Relaxed structures: InScMn2O6

Biaxial strain was applied to InScMn2O6 in the (0001) plane. Positive strain is tensile. The atoms and the rest of the lattice relaxed, so that the only stress is the imposed one.

InScMn2O6 (P-3m1), -1.2% biaxial strain in the (0001) plane, spin-polarized, relaxed in PBEsol (VASP):
{"group": "P-3m1", "cell": {"a": 3.31, "c": 11.643}, "sites": [["In", "1a", 0, 0, 0], ["Mn", "2d", "1/3", "2/3", 0.2561], ["O", "2c", 0, 0, 0.2582], ["O", "2d", "1/3", "2/3", 0.0906], ["O", "2d", "1/3", "2/3", 0.4188], ["Sc", "1b", 0, 0, 0.5]]}

InScMn2O6 (P-3m1), -2.4% biaxial strain in the (0001) plane, spin-polarized, relaxed in PBEsol (VASP):
{"group": "P-3m1", "cell": {"a": 3.27, "c": 11.775}, "sites": [["In", "1a", 0, 0, 0], ["Mn", "2d", "1/3", "2/3", 0.2557], ["O", "2c", 0, 0, 0.2573], ["O", "2d", "1/3", "2/3", 0.0916], ["O", "2d", "1/3", "2/3", 0.4176], ["Sc", "1b", 0, 0, 0.5]]}

InScMn2O6 (P-3m1), -3.6% biaxial strain in the (0001) plane, spin-polarized, relaxed in PBEsol (VASP):
{"group": "P-3m1", "cell": {"a": 3.23, "c": 11.904}, "sites": [["In", "1a", 0, 0, 0], ["Mn", "2d", "1/3", "2/3", 0.2554], ["O", "2c", 0, 0, 0.2565], ["O", "2d", "1/3", "2/3", 0.0925], ["O", "2d", "1/3", "2/3", 0.4165], ["Sc", "1b", 0, 0, 0.5]]}

InScMn2O6 (P-3m1), -3.6% biaxial strain in the (0001) plane, other dimensions held, spin-polarized, relaxed in PBEsol (VASP):
{"group": "P-3m1", "cell": {"a": 3.23, "c": 11.509}, "sites": [["In", "1a", 0, 0, 0], ["Mn", "2d", "1/3", "2/3", 0.2558], ["O", "2c", 0, 0, 0.2576], ["O", "2d", "1/3", "2/3", 0.0914], ["O", "2d", "1/3", "2/3", 0.4182], ["Sc", "1b", 0, 0, 0.5]]}
